Relaxed structures: In3Al2P2As3

One point defect at a time was put into In3Al2P2As3: As-on-Al antisite (next to 4 As); As vacancy (next to 2 Al and 2 In); As interstitial. The perfect cell has 30 atoms. Its lattice was held, and the atoms relaxed.

A neutral As-on-Al antisite (next to 4 As) in In3Al2P2As3 (Imm2), 30-atom cell, relaxed in r2SCAN:
30
Lattice="4.1297 4.1404 0 8.2595 -4.1404 0 2.0649 2.0702 -14.6484" pbc="T T T"
In 6.189 0.002 -13.35
In 10.33 -0.002 -13.35
In 6.195 4.14 -13.355
P 8.259 0 -11.869
P 4.136 4.137 -11.866
P 8.253 4.144 -11.866
In 4.13 2.07 -10.386
In 8.251 2.073 -10.388
In 12.397 2.067 -10.388
As 10.331 -2.055 -8.794
As 6.187 2.055 -8.794
As 10.324 2.07 -8.818
In 6.218 -0.02 -7.215
In 10.301 0.02 -7.215
In 6.195 4.14 -7.24
As 4.13 -0.132 -5.656
As 12.389 0.132 -5.656
As 8.259 0 -5.58
Al 8.236 -2.038 -4.216
Al 8.283 2.038 -4.216
As 4.13 2.07 -4.243
As 6.195 -2.07 -2.83
As 10.227 -2.066 -2.765
As 6.292 2.066 -2.765
Al 2.065 0 -1.437
Al 6.198 -0.016 -1.446
Al 10.321 0.016 -1.446
P 4.134 0.004 -0.205
P 8.259 0 -0.196
P 4.126 4.136 -0.205

A neutral As-on-Al antisite (next to 4 As) in In3Al2P2As3 (Imm2), 30-atom cell, relaxed in PBEsol:
30
Lattice="4.1216 4.132 0 8.2432 -4.132 0 2.0608 2.066 -14.5775" pbc="T T T"
In 6.176 0.001 -13.284
In 10.31 -0.001 -13.284
In 6.182 4.132 -13.289
P 8.243 0 -11.813
P 4.128 4.129 -11.81
P 8.236 4.135 -11.81
In 4.122 2.066 -10.34
In 8.235 2.068 -10.344
In 12.373 2.064 -10.344
As 10.31 -2.051 -8.755
As 6.176 2.051 -8.755
As 10.304 2.066 -8.778
In 6.204 -0.019 -7.183
In 10.283 0.019 -7.183
In 6.182 4.132 -7.207
As 4.122 -0.119 -5.626
As 8.243 0 -5.561
As 12.365 0.119 -5.626
Al 8.222 -2.035 -4.195
Al 8.264 2.035 -4.195
As 4.122 2.066 -4.222
As 6.182 -2.066 -2.813
As 10.218 -2.061 -2.753
As 6.269 2.061 -2.753
Al 2.061 0 -1.424
Al 6.185 -0.017 -1.432
Al 10.302 0.017 -1.432
P 4.125 0.003 -0.197
P 8.243 0 -0.191
P 4.118 4.129 -0.197

A neutral As vacancy (next to 2 Al and 2 In) in In3Al2P2As3 (Imm2), 30-atom cell, relaxed in r2SCAN:
29
Lattice="4.1297 4.1404 0 8.2595 -4.1404 0 2.0649 2.0702 -14.6484" pbc="T T T"
In 6.163 -0.016 -13.315
In 10.307 0.014 -13.344
In 6.188 4.171 -13.333
P 8.259 -0.074 -11.834
P 12.375 -0.004 -11.846
P 8.248 4.169 -11.812
In 8.249 2.018 -10.378
In 4.122 2.118 -10.26
In 12.493 2.008 -10.25
As 10.323 2.024 -8.788
As 6.251 2.168 -8.711
As 2.155 1.797 -8.56
In 10.327 -0.089 -7.252
In 5.901 0.012 -7.254
In 6.957 3.851 -6.711
As 8.119 -0.015 -5.72
As 4.299 4.211 -5.733
Al 8.046 2.082 -4.446
Al 8.161 -2.038 -4.326
Al 4.054 2.57 -4.012
As 6.036 -2.015 -3.006
As 10.216 -2.044 -2.877
As 6.133 2.083 -2.851
Al 2.031 0.031 -1.451
Al 6.112 -0.021 -1.504
Al 10.224 0.075 -1.524
P 12.318 0.033 -0.257
P 4.092 0.005 -0.196
P 8.184 0.008 -0.243

A neutral As vacancy (next to 2 Al and 2 In) in In3Al2P2As3 (Imm2), 30-atom cell, relaxed in PBEsol:
29
Lattice="4.1216 4.132 0 8.2432 -4.132 0 2.0608 2.066 -14.5775" pbc="T T T"
In 10.283 0.011 -13.278
In 6.175 4.163 -13.265
In 6.151 -0.018 -13.25
P 8.24 -0.072 -11.77
P 12.345 -0.002 -11.784
P 8.231 4.161 -11.75
In 8.212 2.017 -10.322
In 12.45 2.008 -10.198
In 4.103 2.115 -10.212
As 10.281 2.038 -8.734
As 6.22 2.187 -8.646
As 2.14 1.764 -8.518
In 10.303 -0.098 -7.24
In 5.888 0.029 -7.188
In 6.941 3.864 -6.643
As 8.114 -0.013 -5.698
As 4.298 4.211 -5.744
Al 8.05 2.096 -4.441
Al 8.15 -2.043 -4.304
Al 4.057 2.536 -4.037
As 6.028 -2.013 -2.993
As 10.205 -2.05 -2.869
As 6.137 2.075 -2.848
Al 6.111 -0.023 -1.493
Al 10.213 0.067 -1.521
Al 2.03 0.022 -1.445
P 12.296 0.029 -0.251
P 4.09 0.005 -0.188
P 8.177 0.005 -0.235

A neutral As interstitial in In3Al2P2As3 (Imm2), 30-atom cell, spin-polarized, relaxed in r2SCAN:
31
Lattice="4.1297 4.1404 0 8.2595 -4.1404 0 2.0649 2.0702 -14.6484" pbc="T T T"
In 10.333 -0.052 -13.325
In 6.201 -0.041 -13.328
In 6.2 4.109 -13.325
P 8.268 -0.061 -11.87
P 4.137 4.099 -11.87
P 8.265 4.118 -11.869
In 4.174 2.049 -10.394
In 8.266 2.029 -10.445
In 12.359 2.008 -10.394
As 2.072 2.029 -8.893
As 6.254 1.965 -8.818
As 10.279 2.092 -8.818
In 10.17 -0.032 -7.289
In 6.363 4.089 -7.29
In 6.202 -0.042 -7.1
As 12.417 1.156 -6.122
As 4.116 2.902 -6.123
As 4.123 -0.174 -5.476
As 8.28 0.091 -5.476
Al 8.266 2.029 -4.088
Al 8.275 -1.904 -4.019
Al 4.128 1.822 -4.019
As 6.195 -2.096 -2.716
As 2.072 2.029 -2.694
As 6.208 2.014 -2.715
Al 2.055 -0.051 -1.372
Al 6.201 -0.041 -1.354
Al 10.347 -0.031 -1.372
P 4.126 -0.036 -0.154
P 8.277 -0.046 -0.154
P 4.137 4.099 -0.156

A neutral As interstitial in In3Al2P2As3 (Imm2), 30-atom cell, spin-polarized, relaxed in PBEsol:
31
Lattice="4.1216 4.132 0 8.2432 -4.132 0 2.0608 2.066 -14.5775" pbc="T T T"
In 10.309 -0.056 -13.255
In 6.189 -0.041 -13.255
In 6.191 4.105 -13.255
P 8.251 -0.068 -11.805
P 4.128 4.091 -11.812
P 8.249 4.116 -11.805
In 8.251 2.024 -10.403
In 12.337 1.998 -10.338
In 4.164 2.051 -10.339
As 2.068 2.024 -8.832
As 6.245 1.963 -8.773
As 10.256 2.085 -8.772
In 10.122 -0.03 -7.24
In 6.378 4.077 -7.241
In 6.189 -0.042 -7.068
As 12.388 1.182 -6.174
As 4.112 2.868 -6.174
As 4.13 -0.154 -5.437
As 8.248 0.073 -5.436
Al 8.25 2.026 -4.059
Al 8.255 -1.949 -4.013
Al 4.123 1.867 -4.013
As 6.183 -2.099 -2.696
As 2.067 2.025 -2.683
As 6.195 2.017 -2.696
Al 2.06 -0.047 -1.354
Al 10.318 -0.036 -1.354
Al 6.189 -0.041 -1.343
P 4.128 4.091 -0.152
P 4.123 -0.035 -0.14
P 8.255 -0.047 -0.14
